Relaxed structures: Ca4BiTe2Br

Hydrostatic pressure was applied to Ca4BiTe2Br. The atoms and the lattice relaxed at each pressure.

Ca4BiTe2Br (I4/mmm), relaxed in LDA (VASP):
{"group": "I4/mmm", "cell": {"a": 6.184, "c": 12.45}, "sites": [["Bi", "2a", 0, 0, 0], ["Br", "2b", 0, 0, 0.5], ["Ca", "4c", 0, 0.5, 0], ["Ca", "4e", 0, 0, 0.2453], ["Te", "4d", 0, 0.5, 0.25]]}

Ca4BiTe2Br (I4/mmm), relaxed in SOGGA11 (VASP):
{"group": "I4/mmm", "cell": {"a": 6.434, "c": 13.085}, "sites": [["Bi", "2a", 0, 0, 0], ["Br", "2b", 0, 0, 0.5], ["Ca", "4c", 0, 0.5, 0], ["Ca", "4e", 0, 0, 0.2406], ["Te", "4d", 0, 0.5, 0.25]]}

Ca4BiTe2Br (I4/mmm), relaxed in r2SCAN+D3(BJ)-ATM+SOC (our DFT code):
{"group": "I4/mmm", "cell": {"a": 6.301, "c": 12.753}, "sites": [["Bi", "2a", 0, 0, 0], ["Br", "2b", 0, 0, 0.5], ["Ca", "4c", 0, 0.5, 0], ["Ca", "4e", 0, 0, 0.2417], ["Te", "4d", 0, 0.5, 0.25]]}

Ca4BiTe2Br (I4/mmm), relaxed in PBEsol0 (our DFT code):
{"group": "I4/mmm", "cell": {"a": 6.275, "c": 12.714}, "sites": [["Bi", "2a", 0, 0, 0], ["Br", "2b", 0, 0, 0.5], ["Ca", "4c", 0, 0.5, 0], ["Ca", "4e", 0, 0, 0.242], ["Te", "4d", 0, 0.5, 0.25]]}

Ca4BiTe2Br (I4/mmm), at 0.5 GPa, relaxed in HSE06 (our DFT code):
{"group": "I4/mmm", "cell": {"a": 6.318, "c": 12.815}, "sites": [["Bi", "2a", 0, 0, 0], ["Br", "2b", 0, 0, 0.5], ["Ca", "4c", 0, 0.5, 0], ["Ca", "4e", 0, 0, 0.2414], ["Te", "4d", 0, 0.5, 0.25]]}

Ca4BiTe2Br (I4/mmm), at 0.5 GPa, relaxed in PBEsol (our DFT code):
{"group": "I4/mmm", "cell": {"a": 6.237, "c": 12.579}, "sites": [["Bi", "2a", 0, 0, 0], ["Br", "2b", 0, 0, 0.5], ["Ca", "4c", 0, 0.5, 0], ["Ca", "4e", 0, 0, 0.2443], ["Te", "4d", 0, 0.5, 0.25]]}

Ca4BiTe2Br (I4/mmm), at 0.5 GPa, relaxed in r2SCAN (our DFT code):
{"group": "I4/mmm", "cell": {"a": 6.314, "c": 12.787}, "sites": [["Bi", "2a", 0, 0, 0], ["Br", "2b", 0, 0, 0.5], ["Ca", "4c", 0, 0.5, 0], ["Ca", "4e", 0, 0, 0.2417], ["Te", "4d", 0, 0.5, 0.25]]}

Ca4BiTe2Br (I4/mmm), at 0.5 GPa, relaxed in LDA (VASP):
{"group": "I4/mmm", "cell": {"a": 6.161, "c": 12.389}, "sites": [["Bi", "2a", 0, 0, 0], ["Br", "2b", 0, 0, 0.5], ["Ca", "4c", 0, 0.5, 0], ["Ca", "4e", 0, 0, 0.246], ["Te", "4d", 0, 0.5, 0.25]]}

Ca4BiTe2Br (I4/mmm), at 0.5 GPa, relaxed in r2SCAN+D3(BJ)-ATM+SOC (our DFT code):
{"group": "I4/mmm", "cell": {"a": 6.276, "c": 12.683}, "sites": [["Bi", "2a", 0, 0, 0], ["Br", "2b", 0, 0, 0.5], ["Ca", "4c", 0, 0.5, 0], ["Ca", "4e", 0, 0, 0.2425], ["Te", "4d", 0, 0.5, 0.25]]}

Ca4BiTe2Br (I4/mmm), at 0.5 GPa, relaxed in PBEsol0 (our DFT code):
{"group": "I4/mmm", "cell": {"a": 6.25, "c": 12.643}, "sites": [["Bi", "2a", 0, 0, 0], ["Br", "2b", 0, 0, 0.5], ["Ca", "4c", 0, 0.5, 0], ["Ca", "4e", 0, 0, 0.2428], ["Te", "4d", 0, 0.5, 0.25]]}

Ca4BiTe2Br (I4/mmm), at 1 GPa, relaxed in HSE06 (our DFT code):
{"group": "I4/mmm", "cell": {"a": 6.293, "c": 12.742}, "sites": [["Bi", "2a", 0, 0, 0], ["Br", "2b", 0, 0, 0.5], ["Ca", "4c", 0, 0.5, 0], ["Ca", "4e", 0, 0, 0.2423], ["Te", "4d", 0, 0.5, 0.25]]}

Ca4BiTe2Br (I4/mmm), at 1 GPa, relaxed in PBEsol (our DFT code):
{"group": "I4/mmm", "cell": {"a": 6.212, "c": 12.515}, "sites": [["Bi", "2a", 0, 0, 0], ["Br", "2b", 0, 0, 0.5], ["Ca", "4c", 0, 0.5, 0], ["Ca", "4e", 0, 0, 0.245], ["Te", "4d", 0, 0.5, 0.25]]}

Ca4BiTe2Br (I4/mmm), at 1 GPa, relaxed in r2SCAN (our DFT code):
{"group": "I4/mmm", "cell": {"a": 6.289, "c": 12.717}, "sites": [["Bi", "2a", 0, 0, 0], ["Br", "2b", 0, 0, 0.5], ["Ca", "4c", 0, 0.5, 0], ["Ca", "4e", 0, 0, 0.2425], ["Te", "4d", 0, 0.5, 0.25]]}

Ca4BiTe2Br (I4/mmm), at 1 GPa, relaxed in LDA (VASP):
{"group": "I4/mmm", "cell": {"a": 6.138, "c": 12.333}, "sites": [["Bi", "2a", 0, 0, 0], ["Br", "2b", 0, 0, 0.5], ["Ca", "4c", 0, 0.5, 0], ["Ca", "4e", 0, 0, 0.2466], ["Te", "4d", 0, 0.5, 0.25]]}

Ca4BiTe2Br (I4/mmm), at 1 GPa, relaxed in r2SCAN+D3(BJ)-ATM+SOC (our DFT code):
{"group": "I4/mmm", "cell": {"a": 6.252, "c": 12.619}, "sites": [["Bi", "2a", 0, 0, 0], ["Br", "2b", 0, 0, 0.5], ["Ca", "4c", 0, 0.5, 0], ["Ca", "4e", 0, 0, 0.2432], ["Te", "4d", 0, 0.5, 0.25]]}

Ca4BiTe2Br (I4/mmm), at 1 GPa, relaxed in PBEsol0 (our DFT code):
{"group": "I4/mmm", "cell": {"a": 6.227, "c": 12.578}, "sites": [["Bi", "2a", 0, 0, 0], ["Br", "2b", 0, 0, 0.5], ["Ca", "4c", 0, 0.5, 0], ["Ca", "4e", 0, 0, 0.2435], ["Te", "4d", 0, 0.5, 0.25]]}

Ca4BiTe2Br (I4/mmm), at 1.5 GPa, relaxed in HSE06 (our DFT code):
{"group": "I4/mmm", "cell": {"a": 6.269, "c": 12.674}, "sites": [["Bi", "2a", 0, 0, 0], ["Br", "2b", 0, 0, 0.5], ["Ca", "4c", 0, 0.5, 0], ["Ca", "4e", 0, 0, 0.243], ["Te", "4d", 0, 0.5, 0.25]]}

Ca4BiTe2Br (I4/mmm), at 1.5 GPa, relaxed in PBEsol (our DFT code):
{"group": "I4/mmm", "cell": {"a": 6.189, "c": 12.454}, "sites": [["Bi", "2a", 0, 0, 0], ["Br", "2b", 0, 0, 0.5], ["Ca", "4c", 0, 0.5, 0], ["Ca", "4e", 0, 0, 0.2456], ["Te", "4d", 0, 0.5, 0.25]]}

Ca4BiTe2Br (I4/mmm), at 1.5 GPa, relaxed in r2SCAN (our DFT code):
{"group": "I4/mmm", "cell": {"a": 6.266, "c": 12.653}, "sites": [["Bi", "2a", 0, 0, 0], ["Br", "2b", 0, 0, 0.5], ["Ca", "4c", 0, 0.5, 0], ["Ca", "4e", 0, 0, 0.2432], ["Te", "4d", 0, 0.5, 0.25]]}

Ca4BiTe2Br (I4/mmm), at 1.5 GPa, relaxed in LDA (VASP):
{"group": "I4/mmm", "cell": {"a": 6.117, "c": 12.282}, "sites": [["Bi", "2a", 0, 0, 0], ["Br", "2b", 0, 0, 0.5], ["Ca", "4c", 0, 0.5, 0], ["Ca", "4e", 0, 0, 0.2471], ["Te", "4d", 0, 0.5, 0.25]]}

Ca4BiTe2Br (I4/mmm), at 1.5 GPa, relaxed in r2SCAN+D3(BJ)-ATM+SOC (our DFT code):
{"group": "I4/mmm", "cell": {"a": 6.23, "c": 12.56}, "sites": [["Bi", "2a", 0, 0, 0], ["Br", "2b", 0, 0, 0.5], ["Ca", "4c", 0, 0.5, 0], ["Ca", "4e", 0, 0, 0.2438], ["Te", "4d", 0, 0.5, 0.25]]}

Ca4BiTe2Br (I4/mmm), at 1.5 GPa, relaxed in PBEsol0 (our DFT code):
{"group": "I4/mmm", "cell": {"a": 6.205, "c": 12.517}, "sites": [["Bi", "2a", 0, 0, 0], ["Br", "2b", 0, 0, 0.5], ["Ca", "4c", 0, 0.5, 0], ["Ca", "4e", 0, 0, 0.2441], ["Te", "4d", 0, 0.5, 0.25]]}

Ca4BiTe2Br (I4/mmm), at 2 GPa, relaxed in HSE06 (our DFT code):
{"group": "I4/mmm", "cell": {"a": 6.247, "c": 12.612}, "sites": [["Bi", "2a", 0, 0, 0], ["Br", "2b", 0, 0, 0.5], ["Ca", "4c", 0, 0.5, 0], ["Ca", "4e", 0, 0, 0.2437], ["Te", "4d", 0, 0.5, 0.25]]}

Ca4BiTe2Br (I4/mmm), at 2 GPa, relaxed in PBEsol (our DFT code):
{"group": "I4/mmm", "cell": {"a": 6.167, "c": 12.397}, "sites": [["Bi", "2a", 0, 0, 0], ["Br", "2b", 0, 0, 0.5], ["Ca", "4c", 0, 0.5, 0], ["Ca", "4e", 0, 0, 0.2462], ["Te", "4d", 0, 0.5, 0.25]]}

Ca4BiTe2Br (I4/mmm), at 2 GPa, relaxed in r2SCAN (our DFT code):
{"group": "I4/mmm", "cell": {"a": 6.244, "c": 12.594}, "sites": [["Bi", "2a", 0, 0, 0], ["Br", "2b", 0, 0, 0.5], ["Ca", "4c", 0, 0.5, 0], ["Ca", "4e", 0, 0, 0.2438], ["Te", "4d", 0, 0.5, 0.25]]}

Ca4BiTe2Br (I4/mmm), at 2 GPa, relaxed in LDA (VASP):
{"group": "I4/mmm", "cell": {"a": 6.097, "c": 12.233}, "sites": [["Bi", "2a", 0, 0, 0], ["Br", "2b", 0, 0, 0.5], ["Ca", "4c", 0, 0.5, 0], ["Ca", "4e", 0, 0, 0.2476], ["Te", "4d", 0, 0.5, 0.25]]}

Ca4BiTe2Br (I4/mmm), at 2 GPa, relaxed in SOGGA11 (VASP):
{"group": "I4/mmm", "cell": {"a": 6.319, "c": 12.758}, "sites": [["Bi", "2a", 0, 0, 0], ["Br", "2b", 0, 0, 0.5], ["Ca", "4c", 0, 0.5, 0], ["Ca", "4e", 0, 0, 0.2441], ["Te", "4d", 0, 0.5, 0.25]]}

Ca4BiTe2Br (I4/mmm), at 2 GPa, relaxed in r2SCAN+D3(BJ)-ATM+SOC (our DFT code):
{"group": "I4/mmm", "cell": {"a": 6.208, "c": 12.504}, "sites": [["Bi", "2a", 0, 0, 0], ["Br", "2b", 0, 0, 0.5], ["Ca", "4c", 0, 0.5, 0], ["Ca", "4e", 0, 0, 0.2444], ["Te", "4d", 0, 0.5, 0.25]]}

Ca4BiTe2Br (I4/mmm), at 2 GPa, relaxed in PBEsol0 (our DFT code):
{"group": "I4/mmm", "cell": {"a": 6.183, "c": 12.461}, "sites": [["Bi", "2a", 0, 0, 0], ["Br", "2b", 0, 0, 0.5], ["Ca", "4c", 0, 0.5, 0], ["Ca", "4e", 0, 0, 0.2447], ["Te", "4d", 0, 0.5, 0.25]]}
